Orthorhombic AlCoRuNi from first principles

AlCoRuNi was derived from TiCo2Ni (P4/mmm) by replacing Ti by Al, then replacing 50% of the Co by Rh in an ordered pattern, then replacing Rh by Ru.

Our DFT code relaxed the cell in PBEsol, with our DFT code's soft PAW datasets, plane waves to 420 eV, Gaussian smearing of 0.1 eV. A copy was also relaxed with the hybrid HSE06 (our DFT code), r2SCAN (our DFT code) and MS-PBEl (VASP).

Computing times, on virtual CPUs of a shared AMD EPYC server
Method | k-points | One run
PBEsol (our DFT code) | 11×11×11 | 48 s on 1 CPU
r2SCAN (our DFT code) | 11×11×11 | 54 s on 1 CPU
MS-PBEl (VASP) | 11×11×11 | not given
HSE06 (our DFT code) | 9×9×9 | 53 s on 6 CPUs
RPA@PBEsol (VASP) | n/a | not given
PBEsol+DMFT (w2dynamics) | 16×12×12 | not given
One run is the wall time to compute the 4-atom cell from scratch, at fixed geometry with those k-points, plus any analysis of its bands, orbitals and charges, which differs between methods. The RPA's time for a cell covers about twenty starts of its program, on the primitive cell and several k-meshes, which count as one run. DMFT's k-points and times are for primitive cells, which can have fewer atoms, and one run covers its bands and all the iterations of its loop.

The cell's proportions changed by 29% as it relaxed. HSE06 tends to make a metal's bands too wide and its moments too large, so a GGA is often nearer to measurement. MS-PBEl is a meta-GGA “made simple”, meant for molecules on metals. The density of states is a broadened average over interpolated bands, and can be 20% or more from the value at the Fermi level itself. Bulk AlCoRuNi was computed with parallel spins. At its relaxed geometry under PBEsol, the lower of two antiparallel starts ends within 15 meV per magnetic atom, so the true order is left open.

Formation energy (eV/atom): PBEsol gives −0.210
Spin moment per atom (μB): PBEsol gives 0.62, HSE06 gives 0.89, r2SCAN gives 0.78, MS-PBEl gives 0.74
Volume per atom (Å³): PBEsol gives 11.97, MS-PBEl gives 12.35
Bulk modulus (GPa): PBEsol gives 216
Density of states at E_F (states/eV per atom): PBEsol gives 1.06, HSE06 gives 0.19, r2SCAN gives 0.49, MS-PBEl gives 0.54
Shear modulus (GPa): PBEsol gives 90
Debye temperature from elasticity (K): PBEsol gives 473
Highest phonon at Γ (cm⁻¹): PBEsol gives 394

It has no band gap in PBEsol, and the states at the Fermi level are mainly Co d, Ni d and Ru d. It has none in HSE06 either. The machine-learned potential SevenNet-0 has no result, as it relaxes the crystal to another structure. Dynamical mean-field theory (PBEsol+DMFT in w2dynamics; U = 7.3 eV and J = 0.88 eV on Co d; U = 8.5 eV and J = 0.93 eV on Ni d; U = 4.7 eV and J = 0.62 eV on Ru d) describes the paramagnet at 600 K. Such results depend on U and J. The paramagnet is a metal whose quasiparticles are damped, so its mass enhancement is rough. It has a mass enhancement of 3.6 and unscreened d moments of up to 1.5 μB.

At 0 K, PBEsol finds no imaginary vibration at the zone centre. The RPA's numerical error is about 5 meV per atom in a crystal with a clear gap and 15 in one without (40 in a magnetic metal), or at times three times that, so it doesn't resolve smaller differences. Its formation energies count from magnetic elements whose own energies can be 0.1 to 0.2 eV per atom off. In RPA@PBEsol (VASP), at the PBEsol geometry and so with some strain energy, this crystal's formation energy from the elements is −0.212 eV/atom.

The crystal is orthorhombic (Pmmm). Its primitive cell in fractional coordinates:
a, b, c = 3.014, 4.006, 3.964 Å; α, β, γ = 90°, 90°, 90°
Al 0 0 0
Co 0 0.5 0.5
Ru 0.5 0.5 0
Ni 0.5 0 0.5